Crystal record: BaZnBiBr (R-3m)

BaZnBiBr was modelled from BaCaBiBr (R-3m) by replacing Ca by Sr, then replacing Sr by Zn.

How was it computed?
r2SCAN: meta-GGA DFT, gave the structure
HSE06: hybrid DFT, relaxed for itself
PBEsol: plane-wave DFT, relaxed for itself
PET-OMAD-S: machine-learned potential, relaxed for itself

Computing times, on virtual CPUs of a shared AMD EPYC server
Method | k-points | One run
r2SCAN | 5×5×5 | 54 s on 1 CPU
PBEsol | 5×5×5 | 32 s on 1 CPU
r2SCAN+SOC | 5×5×5 | 60 s on 2 CPUs
HSE06 | 3×3×3 | 90 s on 1 CPU
PET-OMAD-S | n/a | under 1 s on 1 CPU
One run is the wall time to compute the 8-atom cell from scratch, at fixed geometry with those k-points, plus any analysis of its bands, orbitals and charges, which differs between methods. Semilocal runs correct the energies, forces and stresses of HSE06 for a coarse k-mesh, and a single run's time leaves them out.

The formation energy's elemental references include the Br2 molecule.

Where are the atoms?
data_BaZnBiBr
_symmetry_space_group_name_H-M 'R-3m'
_symmetry_Int_Tables_number 166
_cell_length_a 4.8
_cell_length_b 4.8
_cell_length_c 41.951
_cell_angle_alpha 90
_cell_angle_beta 90
_cell_angle_gamma 120
loop_
_atom_site_label
_atom_site_fract_x
_atom_site_fract_y
_atom_site_fract_z
Zn1 0 0 0.308
Br1 0 0 0.1995
Ba1 0 0 0.096
Bi1 0 0 0.3755

What does the calculation predict?
Property | r2SCAN | HSE06 | PBEsol | PET-OMAD-S
Formation energy (eV/atom) | −1.228 | −1.190 | −1.059 | −1.043
Volume per atom (Å³) | 34.88 | 35.98 | 33.17 | 33.12
Bulk modulus (GPa) | n/a | n/a | n/a | 26
Highest TO phonon at Γ (cm⁻¹) | n/a | n/a | 135 | 133

It has no band gap in r2SCAN. It has none in HSE06 either.

What is known of its stability?
At 0 K, PBEsol finds almost no stiffness against one strain.